Relaxed structures: MgZn4S4Se

In MgZn4S4Se, every Zn atom was replaced by Cu, Cd or Hg. Each began in the structure of MgZn4S4Se, and the atoms and the lattice relaxed within its symmetry.

MgZn4S4Se (R3m), relaxed in PW91 (SIESTA):
{"group": "R3m", "cell": {"a": 3.945, "c": 48.418}, "sites": [["Mg", "3a", 0, 0, 0.4655], ["S", "3a", 0, 0, 0.0496], ["S", "3a", 0, 0, 0.3186], ["S", "3a", 0, 0, 0.5168], ["S", "3a", 0, 0, 0.7808], ["Se", "3a", 0, 0, 0.9174], ["Zn", "3a", 0, 0, 0.0006], ["Zn", "3a", 0, 0, 0.2698], ["Zn", "3a", 0, 0, 0.7317], ["Zn", "3a", 0, 0, 0.8658]]}

MgCu4S4Se (R3m), relaxed in PW91 (SIESTA):
{"group": "R3m", "cell": {"a": 3.797, "c": 47.361}, "sites": [["Cu", "3a", 0, 0, 0.1351], ["Cu", "3a", 0, 0, 0.2697], ["Cu", "3a", 0, 0, 0.7282], ["Cu", "3a", 0, 0, 0.9992], ["Mg", "3a", 0, 0, 0.5337], ["S", "3a", 0, 0, 0.2211], ["S", "3a", 0, 0, 0.4811], ["S", "3a", 0, 0, 0.681], ["S", "3a", 0, 0, 0.9514], ["Se", "3a", 0, 0, 0.0828]]}

MgCd4S4Se (R3m), relaxed in PW91 (SIESTA):
{"group": "R3m", "cell": {"a": 4.208, "c": 51.459}, "sites": [["Cd", "3a", 0, 0, 0.0015], ["Cd", "3a", 0, 0, 0.2687], ["Cd", "3a", 0, 0, 0.7347], ["Cd", "3a", 0, 0, 0.8631], ["Mg", "3a", 0, 0, 0.4652], ["S", "3a", 0, 0, 0.0515], ["S", "3a", 0, 0, 0.3185], ["S", "3a", 0, 0, 0.5134], ["S", "3a", 0, 0, 0.7847], ["Se", "3a", 0, 0, 0.9152]]}

MgHg4S4Se (R3m), relaxed in PW91 (SIESTA):
{"group": "R3m", "cell": {"a": 4.24, "c": 51.886}, "sites": [["Hg", "3a", 0, 0, 0.1377], ["Hg", "3a", 0, 0, 0.2645], ["Hg", "3a", 0, 0, 0.7313], ["Hg", "3a", 0, 0, 0.9982], ["Mg", "3a", 0, 0, 0.5351], ["S", "3a", 0, 0, 0.2144], ["S", "3a", 0, 0, 0.4872], ["S", "3a", 0, 0, 0.6815], ["S", "3a", 0, 0, 0.9482], ["Se", "3a", 0, 0, 0.0854]]}
